YAu2Cu3O6 (C2/m)

This crystal was built from YCuO2 (R-3m) by replacing 66.7% of the Y by Bi in an ordered pattern, then replacing Bi by Au.

VASP relaxed the cell in r2SCAN, with PBE PAW potentials (O, Cu, Y_sv, Au), a 520 eV cutoff, Gaussian smearing of 0.1 eV. That geometry also served for the hybrid HSE06 (VASP). A copy was also relaxed with PBEsol (VASP) and the machine-learned potential MACE-MPA-0.

Computing times, on virtual CPUs of a shared Intel Xeon server
Method | k-points | One run
r2SCAN (VASP) | 6×7×7 | not given
r2SCAN (GPAW) | 6×7×7 | 22 min on 8 CPUs
PBEsol (VASP) | 6×7×7 | not given
r2SCAN-L (VASP) | 6×7×7 | not given
HSE06 (VASP) | 3×4×4 | not given
MN12-SX (VASP) | 3×3×3 | not given
MACE-MPA-0 | n/a | under 1 s on 1 CPU
One run is the wall time to compute the 12-atom cell from scratch, at fixed geometry with those k-points, plus any analysis of its bands, orbitals and charges, which differs between methods.

Band gap (eV): r2SCAN gives 0.65, HSE06 gives 1.47, PBEsol gives 0.53
Formation energy (eV/atom): r2SCAN gives −1.011, PBEsol gives −0.915, MACE-MPA-0 gives −0.966
Volume per atom (Å³): r2SCAN gives 14.97, PBEsol gives 14.70, MACE-MPA-0 gives 15.33
Bulk modulus (GPa): MACE-MPA-0 gives 79
Harmonic-mean electron mass (m_e): r2SCAN gives 1.267

In r2SCAN the gap is indirect; the conduction edge is mainly Au d, O p and Cu d.

At 0 K, MACE-MPA-0 finds no imaginary vibration at the zone centre.

The crystal is monoclinic (C2/m). Its primitive cell in extended XYZ format, in Å:
12
Lattice="1.6671 0.9625 5.766 -5.5731 -3.2177 0.2457 5.176 -2.5297 -0.1229" pbc="T T T"
O -0.473 -4.141 1.255
O 1.657 -0.883 1.02
O 2.946 -3.628 1.132
O -0.083 -3.916 4.756
O 1.603 -0.914 4.746
O 3.336 -3.402 4.634
Cu -0.136 -4.275 3.006
Cu 1.63 -0.898 2.883
Cu 2.999 -3.269 2.883
Au 0.029 -0.051 0
Au 1.564 -2.708 0
Y -1.99 -2.988 0.123

Y has 6 O at 2.22 to 2.50 Å; Au has 4 O at 2.01 to 2.09 Å.